K2TeBr2Cl4 (I4/mmm)

This crystal was modelled from K2TeBr6 (Fm-3m) by replacing 66.7% of the Br by Cl in an ordered pattern.

We optimised the atoms and lattice with plane-wave HSE06 in our DFT code, keeping the symmetry. We then ran G0W0@r2SCAN (VASP) on the result. For comparison we relaxed it with r2SCAN (our DFT code).

Computing times, on virtual CPUs of a shared Intel Xeon server
Method | k-points | One run
HSE06 (our DFT code) | 4×4×4 | 5.6 min on 4 CPUs
HSE06 (VASP) | 2×2×2 | not given
r2SCAN (our DFT code) | 4×4×4 | 2.2 min on 1 CPU
SCAN (GPAW) | 4×4×4 | not given
DD-RSH-CAM (VASP) | 2×2×2 | not given
G0W0@r2SCAN (VASP) | 2×2×2 | not given
evGW0@r2SCAN (VASP) | 2×2×2 | not given
One run is the wall time to compute the 9-atom cell from scratch, at fixed geometry with those k-points, plus any analysis of its bands, orbitals and charges, which differs between methods. One run of DD-RSH-CAM (VASP) leaves out the run for its permittivity. Semilocal runs correct the energies, forces and stresses of HSE06 (VASP) for a coarse k-mesh, and a single run's time leaves them out.

A machine-learned potential finds that this structure, once disturbed, distorts and gains at least 19 meV per atom. The G0W0@r2SCAN gap is rough, as its basis and k-mesh aren't fully converged. Spin-orbit coupling is left out of the properties listed below, though the crystal holds Te. The formation energy's elemental references include the Br2 molecule.

data_K2TeBr2Cl4
_symmetry_space_group_name_H-M 'I4/mmm'
_symmetry_Int_Tables_number 139
_cell_length_a 7.377
_cell_length_b 7.377
_cell_length_c 10.681
_cell_angle_alpha 90
_cell_angle_beta 90
_cell_angle_gamma 90
loop_
_atom_site_label
_atom_site_fract_x
_atom_site_fract_y
_atom_site_fract_z
K1 0 0.5 0.25
Cl1 0.2428 0.2428 0
Br1 0 0 0.2527
Te1 0 0 0

Property | HSE06 | G0W0@r2SCAN | r2SCAN
Band gap (eV) | 2.91 | 3.98 | 2.35
Formation energy (eV/atom) | −1.234 | n/a | −1.377
Volume per atom (Å³) | 32.30 | n/a | 31.12
Harmonic-mean electron mass (m_e) | n/a | n/a | 0.511

In HSE06 the gap is indirect; the valence edge is mainly Br p, Cl p and Te s; the conduction edge is mainly Te p. The self-consistent evGW0@r2SCAN in the program VASP gives a band gap of 4.11 eV. Local-orbital LDA in the program CP2K disagrees on the volume per atom, giving 27.94 Å³.

At 0 K, PBEsol in our DFT code finds it unstable, with imaginary vibration at the zone centre (down to 50i cm⁻¹).